Relaxed structures: HfZr2S2Se4

In HfZr2S2Se4, every Zr atom was replaced by Ti or Sn. Each began in the structure of HfZr2S2Se4, and the atoms and the lattice relaxed within its symmetry.

HfZr2S2Se4 (P3m1), relaxed in r2SCAN+D3(BJ) (VASP):
{"group": "P3m1", "cell": {"a": 3.731, "c": 18.218}, "sites": [["Hf", "1a", 0, 0, 0.0069], ["S", "1b", "1/3", "2/3", 0.0815], ["S", "1b", "1/3", "2/3", 0.4127], ["Se", "1b", "1/3", "2/3", 0.7521], ["Se", "1c", "2/3", "1/3", 0.2479], ["Se", "1c", "2/3", "1/3", 0.5774], ["Se", "1c", "2/3", "1/3", 0.9201], ["Zr", "1a", 0, 0, 0.3367], ["Zr", "1a", 0, 0, 0.6648]]}

HfZr2S2Se4 (P3m1), relaxed in rev-vdW-DF2 (VASP):
{"group": "P3m1", "cell": {"a": 3.716, "c": 18.141}, "sites": [["Hf", "1a", 0, 0, 0.007], ["S", "1b", "1/3", "2/3", 0.083], ["S", "1b", "1/3", "2/3", 0.4142], ["Se", "1b", "1/3", "2/3", 0.754], ["Se", "1c", "2/3", "1/3", 0.2463], ["Se", "1c", "2/3", "1/3", 0.5758], ["Se", "1c", "2/3", "1/3", 0.918], ["Zr", "1a", 0, 0, 0.3369], ["Zr", "1a", 0, 0, 0.6649]]}

HfZr2S2Se4 (P3m1), relaxed in vdW-DF2 (VASP):
{"group": "P3m1", "cell": {"a": 3.856, "c": 18.942}, "sites": [["Hf", "1a", 0, 0, 0.0079], ["S", "1b", "1/3", "2/3", 0.0797], ["S", "1b", "1/3", "2/3", 0.4099], ["Se", "1b", "1/3", "2/3", 0.7497], ["Se", "1c", "2/3", "1/3", 0.2499], ["Se", "1c", "2/3", "1/3", 0.579], ["Se", "1c", "2/3", "1/3", 0.9225], ["Zr", "1a", 0, 0, 0.337], ["Zr", "1a", 0, 0, 0.6644]]}

HfZr2S2Se4 (P3m1), relaxed in LDA (SIESTA):
{"group": "P3m1", "cell": {"a": 3.661, "c": 17.579}, "sites": [["Hf", "1a", 0, 0, 0.0071], ["S", "1b", "1/3", "2/3", 0.0848], ["S", "1b", "1/3", "2/3", 0.4161], ["Se", "1b", "1/3", "2/3", 0.757], ["Se", "1c", "2/3", "1/3", 0.2435], ["Se", "1c", "2/3", "1/3", 0.5736], ["Se", "1c", "2/3", "1/3", 0.9158], ["Zr", "1a", 0, 0, 0.3366], ["Zr", "1a", 0, 0, 0.6654]]}

HfTi2S2Se4 (P3m1), relaxed in rev-vdW-DF2 (VASP):
{"group": "P3m1", "cell": {"a": 3.554, "c": 17.894}, "sites": [["Hf", "1a", 0, 0, 0.0067], ["S", "1b", "1/3", "2/3", 0.0882], ["S", "1b", "1/3", "2/3", 0.4142], ["Se", "1b", "1/3", "2/3", 0.7473], ["Se", "1c", "2/3", "1/3", 0.2526], ["Se", "1c", "2/3", "1/3", 0.5757], ["Se", "1c", "2/3", "1/3", 0.9127], ["Ti", "1a", 0, 0, 0.3413], ["Ti", "1a", 0, 0, 0.6615]]}

HfTi2S2Se4 (P3m1), relaxed in LDA (SIESTA):
{"group": "P3m1", "cell": {"a": 3.501, "c": 17.312}, "sites": [["Hf", "1a", 0, 0, 0.0067], ["S", "1b", "1/3", "2/3", 0.0904], ["S", "1b", "1/3", "2/3", 0.4163], ["Se", "1b", "1/3", "2/3", 0.7508], ["Se", "1c", "2/3", "1/3", 0.2495], ["Se", "1c", "2/3", "1/3", 0.5733], ["Se", "1c", "2/3", "1/3", 0.9099], ["Ti", "1a", 0, 0, 0.341], ["Ti", "1a", 0, 0, 0.6622]]}

HfSn2S2Se4 (P3m1), relaxed in r2SCAN+D3(BJ) (VASP):
{"group": "P3m1", "cell": {"a": 3.748, "c": 18.396}, "sites": [["Hf", "1a", 0, 0, 0.0068], ["S", "1b", "1/3", "2/3", 0.0803], ["S", "1b", "1/3", "2/3", 0.4134], ["Se", "1b", "1/3", "2/3", 0.7518], ["Se", "1c", "2/3", "1/3", 0.2486], ["Se", "1c", "2/3", "1/3", 0.578], ["Se", "1c", "2/3", "1/3", 0.9212], ["Sn", "1a", 0, 0, 0.3351], ["Sn", "1a", 0, 0, 0.6649]]}

HfSn2S2Se4 (P3m1), relaxed in rev-vdW-DF2 (VASP):
{"group": "P3m1", "cell": {"a": 3.766, "c": 18.212}, "sites": [["Hf", "1a", 0, 0, 0.0067], ["S", "1b", "1/3", "2/3", 0.0812], ["S", "1b", "1/3", "2/3", 0.4166], ["Se", "1b", "1/3", "2/3", 0.7539], ["Se", "1c", "2/3", "1/3", 0.247], ["Se", "1c", "2/3", "1/3", 0.575], ["Se", "1c", "2/3", "1/3", 0.9193], ["Sn", "1a", 0, 0, 0.336], ["Sn", "1a", 0, 0, 0.6644]]}

HfSn2S2Se4 (P3m1), relaxed in vdW-DF2 (VASP):
{"group": "P3m1", "cell": {"a": 3.918, "c": 18.966}, "sites": [["Hf", "1a", 0, 0, 0.0077], ["S", "1b", "1/3", "2/3", 0.0779], ["S", "1b", "1/3", "2/3", 0.4147], ["Se", "1b", "1/3", "2/3", 0.7513], ["Se", "1c", "2/3", "1/3", 0.249], ["Se", "1c", "2/3", "1/3", 0.576], ["Se", "1c", "2/3", "1/3", 0.9237], ["Sn", "1a", 0, 0, 0.3362], ["Sn", "1a", 0, 0, 0.6636]]}

HfSn2S2Se4 (P3m1), relaxed in LDA (SIESTA):
{"group": "P3m1", "cell": {"a": 3.732, "c": 17.521}, "sites": [["Hf", "1a", 0, 0, 0.0069], ["S", "1b", "1/3", "2/3", 0.0829], ["S", "1b", "1/3", "2/3", 0.421], ["Se", "1b", "1/3", "2/3", 0.7562], ["Se", "1c", "2/3", "1/3", 0.2448], ["Se", "1c", "2/3", "1/3", 0.5705], ["Se", "1c", "2/3", "1/3", 0.917], ["Sn", "1a", 0, 0, 0.3371], ["Sn", "1a", 0, 0, 0.6634]]}

HfTi2S2Se4 (P3m1), held on the lattice of HfZr2S2Se4, relaxed in r2SCAN+D3(BJ) (VASP):
{"group": "P3m1", "cell": {"a": 3.731, "c": 18.219}, "sites": [["Hf", "1a", 0, 0, 0.0063], ["S", "1b", "1/3", "2/3", 0.0811], ["S", "1b", "1/3", "2/3", 0.4088], ["Se", "1b", "1/3", "2/3", 0.7403], ["Se", "1c", "2/3", "1/3", 0.2598], ["Se", "1c", "2/3", "1/3", 0.5814], ["Se", "1c", "2/3", "1/3", 0.9192], ["Ti", "1a", 0, 0, 0.3422], ["Ti", "1a", 0, 0, 0.6609]]}

HfTi2S2Se4 (P3m1), held on the lattice of HfZr2S2Se4, relaxed in rev-vdW-DF2 (VASP):
{"group": "P3m1", "cell": {"a": 3.716, "c": 18.136}, "sites": [["Hf", "1a", 0, 0, 0.0064], ["S", "1b", "1/3", "2/3", 0.0826], ["S", "1b", "1/3", "2/3", 0.4099], ["Se", "1b", "1/3", "2/3", 0.7426], ["Se", "1c", "2/3", "1/3", 0.2579], ["Se", "1c", "2/3", "1/3", 0.5799], ["Se", "1c", "2/3", "1/3", 0.917], ["Ti", "1a", 0, 0, 0.3425], ["Ti", "1a", 0, 0, 0.6613]]}

HfTi2S2Se4 (P3m1), held on the lattice of HfZr2S2Se4, relaxed in LDA (SIESTA):
{"group": "P3m1", "cell": {"a": 3.661, "c": 17.585}, "sites": [["Hf", "1a", 0, 0, 0.0061], ["S", "1b", "1/3", "2/3", 0.0841], ["S", "1b", "1/3", "2/3", 0.4116], ["Se", "1b", "1/3", "2/3", 0.7461], ["Se", "1c", "2/3", "1/3", 0.2549], ["Se", "1c", "2/3", "1/3", 0.5783], ["Se", "1c", "2/3", "1/3", 0.9144], ["Ti", "1a", 0, 0, 0.3421], ["Ti", "1a", 0, 0, 0.6624]]}
